Relaxed structures: Pt2CuAl

In Pt2CuAl, one Al atom in 8 was replaced by Ni, Cd or Hg. All runs used one cell of 32 atoms, in which the atoms and the lattice relaxed.

Ni substituting for Al in Pt2CuAl (P4/mmm), 1 in 8, relaxed in r2SCAN (our DFT code):
{"group": "I4/mmm", "cell": {"a": 7.923, "c": 13.946}, "sites": [["Al", "2a", 0, 0, 0], ["Al", "4c", 0, 0.5, 0], ["Al", "4d", 0, 0.5, 0.25], ["Al", "4e", 0, 0, 0.2502], ["Cu", "8f", 0.25, 0.25, 0.25], ["Cu", "8h", 0.2455, 0.2455, 0.5], ["Ni", "2b", 0, 0, 0.5], ["Pt", "16n", 0, 0.2491, 0.1235], ["Pt", "16n", 0, 0.25, 0.374]]}

Ni substituting for Al in Pt2CuAl (P4/mmm), 1 in 8, relaxed in PBEsol (our DFT code):
{"group": "I4/mmm", "cell": {"a": 7.869, "c": 13.989}, "sites": [["Al", "2b", 0, 0, 0.5], ["Al", "4c", 0, 0.5, 0], ["Al", "4d", 0, 0.5, 0.25], ["Al", "4e", 0, 0, 0.2498], ["Cu", "8f", 0.25, 0.25, 0.25], ["Cu", "8h", 0.2458, 0.2458, 0], ["Ni", "2a", 0, 0, 0], ["Pt", "16n", 0, 0.2493, 0.3763], ["Pt", "16n", 0, 0.2497, 0.1257]]}

Ni substituting for Al in Pt2CuAl (P4/mmm), 1 in 8, relaxed in BEEF-vdW (VASP):
{"group": "I4/mmm", "cell": {"a": 8.062, "c": 14.036}, "sites": [["Al", "2a", 0, 0, 0], ["Al", "4c", 0, 0.5, 0], ["Al", "4d", 0, 0.5, 0.25], ["Al", "4e", 0, 0, 0.2503], ["Cu", "8f", 0.25, 0.25, 0.25], ["Cu", "8h", 0.2447, 0.2447, 0.5], ["Ni", "2b", 0, 0, 0.5], ["Pt", "16n", 0, 0.2489, 0.1232], ["Pt", "16n", 0, 0.2508, 0.3731]]}

Ni substituting for Al in Pt2CuAl (P4/mmm), 1 in 8, relaxed in r2SCAN+rVV10 (our DFT code):
{"group": "I4/mmm", "cell": {"a": 7.897, "c": 13.901}, "sites": [["Al", "2a", 0, 0, 0], ["Al", "4c", 0, 0.5, 0], ["Al", "4d", 0, 0.5, 0.25], ["Al", "4e", 0, 0, 0.2502], ["Cu", "8f", 0.25, 0.25, 0.25], ["Cu", "8h", 0.2457, 0.2457, 0.5], ["Ni", "2b", 0, 0, 0.5], ["Pt", "16n", 0, 0.2492, 0.1236], ["Pt", "16n", 0, 0.2499, 0.3741]]}

Ni substituting for Al in Pt2CuAl (P4/mmm), 1 in 8, relaxed in HSE06 (our DFT code):
{"group": "I4/mmm", "cell": {"a": 7.957, "c": 13.845}, "sites": [["Al", "2b", 0, 0, 0.5], ["Al", "4c", 0, 0.5, 0], ["Al", "4d", 0, 0.5, 0.25], ["Al", "4e", 0, 0, 0.2492], ["Cu", "8f", 0.25, 0.25, 0.25], ["Cu", "8h", 0.2453, 0.2453, 0], ["Ni", "2a", 0, 0, 0], ["Pt", "16n", 0, 0.2488, 0.3764], ["Pt", "16n", 0, 0.2507, 0.1266]]}

Cd substituting for Al in Pt2CuAl (P4/mmm), 1 in 8, relaxed in r2SCAN (our DFT code):
{"group": "I4/mmm", "cell": {"a": 7.966, "c": 14.062}, "sites": [["Al", "2b", 0, 0, 0.5], ["Al", "4c", 0, 0.5, 0], ["Al", "4d", 0, 0.5, 0.25], ["Al", "4e", 0, 0, 0.2496], ["Cd", "2a", 0, 0, 0], ["Cu", "8f", 0.25, 0.25, 0.25], ["Cu", "8h", 0.248, 0.248, 0], ["Pt", "16n", 0, 0.2477, 0.3764], ["Pt", "16n", 0, 0.2568, 0.1309]]}

Cd substituting for Al in Pt2CuAl (P4/mmm), 1 in 8, relaxed in PBEsol (our DFT code):
{"group": "I4/mmm", "cell": {"a": 7.907, "c": 14.109}, "sites": [["Al", "2b", 0, 0, 0.5], ["Al", "4c", 0, 0.5, 0], ["Al", "4d", 0, 0.5, 0.25], ["Al", "4e", 0, 0, 0.2497], ["Cd", "2a", 0, 0, 0], ["Cu", "8f", 0.25, 0.25, 0.25], ["Cu", "8h", 0.2482, 0.2482, 0], ["Pt", "16n", 0, 0.2479, 0.3763], ["Pt", "16n", 0, 0.2561, 0.1304]]}

Cd substituting for Al in Pt2CuAl (P4/mmm), 1 in 8, relaxed in BEEF-vdW (VASP):
{"group": "I4/mmm", "cell": {"a": 8.105, "c": 14.173}, "sites": [["Al", "2a", 0, 0, 0], ["Al", "4c", 0, 0.5, 0], ["Al", "4d", 0, 0.5, 0.25], ["Al", "4e", 0, 0, 0.2506], ["Cd", "2b", 0, 0, 0.5], ["Cu", "8f", 0.25, 0.25, 0.25], ["Cu", "8h", 0.2477, 0.2477, 0.5], ["Pt", "16n", 0, 0.2472, 0.1236], ["Pt", "16n", 0, 0.258, 0.3686]]}

Cd substituting for Al in Pt2CuAl (P4/mmm), 1 in 8, relaxed in r2SCAN+rVV10 (our DFT code):
{"group": "I4/mmm", "cell": {"a": 7.937, "c": 14.018}, "sites": [["Al", "2a", 0, 0, 0], ["Al", "4c", 0, 0.5, 0], ["Al", "4d", 0, 0.5, 0.25], ["Al", "4e", 0, 0, 0.2503], ["Cd", "2b", 0, 0, 0.5], ["Cu", "8f", 0.25, 0.25, 0.25], ["Cu", "8h", 0.248, 0.248, 0.5], ["Pt", "16n", 0, 0.2478, 0.1236], ["Pt", "16n", 0, 0.2565, 0.3693]]}

Cd substituting for Al in Pt2CuAl (P4/mmm), 1 in 8, relaxed in HSE06 (our DFT code):
{"group": "I4/mmm", "cell": {"a": 8.003, "c": 13.959}, "sites": [["Al", "2b", 0, 0, 0.5], ["Al", "4c", 0, 0.5, 0], ["Al", "4d", 0, 0.5, 0.25], ["Al", "4e", 0, 0, 0.2495], ["Cd", "2a", 0, 0, 0], ["Cu", "8f", 0.25, 0.25, 0.25], ["Cu", "8h", 0.2476, 0.2476, 0], ["Pt", "16n", 0, 0.2475, 0.3763], ["Pt", "16n", 0, 0.2573, 0.1312]]}

Hg substituting for Al in Pt2CuAl (P4/mmm), 1 in 8, relaxed in r2SCAN (our DFT code):
{"group": "I4/mmm", "cell": {"a": 7.969, "c": 14.104}, "sites": [["Al", "2a", 0, 0, 0], ["Al", "4c", 0, 0.5, 0], ["Al", "4d", 0, 0.5, 0.25], ["Al", "4e", 0, 0, 0.2495], ["Cu", "8f", 0.25, 0.25, 0.25], ["Cu", "8h", 0.2482, 0.2482, 0.5], ["Hg", "2b", 0, 0, 0.5], ["Pt", "16n", 0, 0.2474, 0.1231], ["Pt", "16n", 0, 0.2579, 0.368]]}

Hg substituting for Al in Pt2CuAl (P4/mmm), 1 in 8, relaxed in PBEsol (our DFT code):
{"group": "I4/mmm", "cell": {"a": 7.912, "c": 14.142}, "sites": [["Al", "2a", 0, 0, 0], ["Al", "4c", 0, 0.5, 0], ["Al", "4d", 0, 0.5, 0.25], ["Al", "4e", 0, 0, 0.2496], ["Cu", "8f", 0.25, 0.25, 0.25], ["Cu", "8h", 0.2484, 0.2484, 0.5], ["Hg", "2b", 0, 0, 0.5], ["Pt", "16n", 0, 0.2476, 0.1233], ["Pt", "16n", 0, 0.2571, 0.3686]]}

Hg substituting for Al in Pt2CuAl (P4/mmm), 1 in 8, relaxed in BEEF-vdW (VASP):
{"group": "I4/mmm", "cell": {"a": 8.107, "c": 14.221}, "sites": [["Al", "2a", 0, 0, 0], ["Al", "4c", 0, 0.5, 0], ["Al", "4d", 0, 0.5, 0.25], ["Al", "4e", 0, 0, 0.2499], ["Cu", "8f", 0.25, 0.25, 0.25], ["Cu", "8h", 0.248, 0.248, 0.5], ["Hg", "2b", 0, 0, 0.5], ["Pt", "16n", 0, 0.2468, 0.1231], ["Pt", "16n", 0, 0.2593, 0.3675]]}

Hg substituting for Al in Pt2CuAl (P4/mmm), 1 in 8, relaxed in r2SCAN+rVV10 (our DFT code):
{"group": "I4/mmm", "cell": {"a": 7.94, "c": 14.06}, "sites": [["Al", "2a", 0, 0, 0], ["Al", "4c", 0, 0.5, 0], ["Al", "4d", 0, 0.5, 0.25], ["Al", "4e", 0, 0, 0.2494], ["Cu", "8f", 0.25, 0.25, 0.25], ["Cu", "8h", 0.2481, 0.2481, 0.5], ["Hg", "2b", 0, 0, 0.5], ["Pt", "16n", 0, 0.2475, 0.1232], ["Pt", "16n", 0, 0.2576, 0.3682]]}

Hg substituting for Al in Pt2CuAl (P4/mmm), 1 in 8, relaxed in HSE06 (our DFT code):
{"group": "I4/mmm", "cell": {"a": 8.005, "c": 13.999}, "sites": [["Al", "2a", 0, 0, 0], ["Al", "4c", 0, 0.5, 0], ["Al", "4d", 0, 0.5, 0.25], ["Al", "4e", 0, 0, 0.2496], ["Cu", "8f", 0.25, 0.25, 0.25], ["Cu", "8h", 0.2477, 0.2477, 0.5], ["Hg", "2b", 0, 0, 0.5], ["Pt", "16n", 0, 0.2473, 0.1234], ["Pt", "16n", 0, 0.2582, 0.368]]}
